Computed properties of NaLi2Rh3O6 (C2/m)

This crystal was built from NaRhO2 (R-3m) by replacing 66.7% of the Na by Li in an ordered pattern.

How was it computed?
The geometry is from PBE (VASP, 520 eV cutoff) under symmetry constraints. Single-point runs followed with the hybrid HSE06 (VASP). Values from the machine-learned potential SevenNet-l3i5 follow a separate relaxation.

Computing times, on virtual CPUs of a shared Intel Xeon (Granite Rapids) server
Method | k-points | One run
PBE (VASP) | 5×5×5 | not given
r2SCAN (our DFT code) | 5×5×5 | 32 s on 1 CPU
HSE06 (VASP) | 3×3×3 | not given
SevenNet-l3i5 | n/a | 1.2 s on 1 CPU
One run is the wall time to compute the 12-atom cell from scratch, at fixed geometry with those k-points, plus any analysis of its bands, orbitals and charges, which differs between methods.

The HSE06 k-mesh misses a band edge, which was reached by a step of 0.10 eV along the PBE bands.

Where are the atoms?
data_NaLi2Rh3O6
_symmetry_space_group_name_H-M 'C2/m'
_symmetry_Int_Tables_number 12
_cell_length_a 5.394
_cell_length_b 9.322
_cell_length_c 5.214
_cell_angle_alpha 90
_cell_angle_beta 110.37
_cell_angle_gamma 90
loop_
_atom_site_label
_atom_site_fract_x
_atom_site_fract_y
_atom_site_fract_z
O1 0.2643 0.1699 0.286
O2 0.2469 0 0.7182
Li1 0 0.337 0
Na1 0 0 0
Rh1 0 0.1661 0.5
Rh2 0 0.5 0.5

What is known of its stability?
At 0 K, PBE finds no imaginary vibration at the zone centre. Its PBE energy of mixing from NaRhO2 and LiRhO2 in the R-3m structure is +16 meV/atom.

What does the calculation predict?
Property | Method and value
Band gap (eV) | PBE gives 1.24, HSE06 gives 3.21
Formation energy (eV/atom) | PBE gives −1.204, SevenNet-l3i5 gives −1.169
Volume per atom (Å³) | PBE gives 10.24, SevenNet-l3i5 gives 10.40
Mean static permittivity | PBE gives 34.6
Bulk modulus (GPa) | PBE gives 119, SevenNet-l3i5 gives 131
Long-wavelength refractive index | PBE gives 2.67

In PBE the gap is indirect; the valence edge is mainly Rh d and O p; the conduction edge is mainly Rh d.